Relaxed structures: GeSb2Se4

Hydrostatic pressure was applied to GeSb2Se4. The atoms and the lattice relaxed at each pressure.

GeSb2Se4 (I-4m2), at 2 GPa, relaxed in PBEsol (Quantum ESPRESSO):
{"group": "I-4m2", "cell": {"a": 5.594, "c": 11.003}, "sites": [["Ge", "2a", 0, 0, 0], ["Sb", "2b", 0, 0, 0.5], ["Sb", "2d", 0, 0.5, 0.75], ["Se", "4e", 0, 0, 0.2455], ["Se", "4f", 0, 0.5, 0.0089]]}

GeSb2Se4 (I-4m2), at 4 GPa, relaxed in PBEsol (Quantum ESPRESSO):
{"group": "I-4m2", "cell": {"a": 5.546, "c": 10.878}, "sites": [["Ge", "2a", 0, 0, 0], ["Sb", "2b", 0, 0, 0.5], ["Sb", "2d", 0, 0.5, 0.75], ["Se", "4e", 0, 0, 0.245], ["Se", "4f", 0, 0.5, 0.0116]]}

GeSb2Se4 (I-4m2), at 6 GPa, relaxed in PBEsol (Quantum ESPRESSO):
{"group": "I-4m2", "cell": {"a": 5.503, "c": 10.771}, "sites": [["Ge", "2a", 0, 0, 0], ["Sb", "2b", 0, 0, 0.5], ["Sb", "2d", 0, 0.5, 0.75], ["Se", "4e", 0, 0, 0.2446], ["Se", "4f", 0, 0.5, 0.014]]}

GeSb2Se4 (I-4m2), at 8 GPa, relaxed in PBEsol (Quantum ESPRESSO):
{"group": "I-4m2", "cell": {"a": 5.463, "c": 10.675}, "sites": [["Ge", "2a", 0, 0, 0], ["Sb", "2b", 0, 0, 0.5], ["Sb", "2d", 0, 0.5, 0.75], ["Se", "4e", 0, 0, 0.2442], ["Se", "4f", 0, 0.5, 0.0161]]}
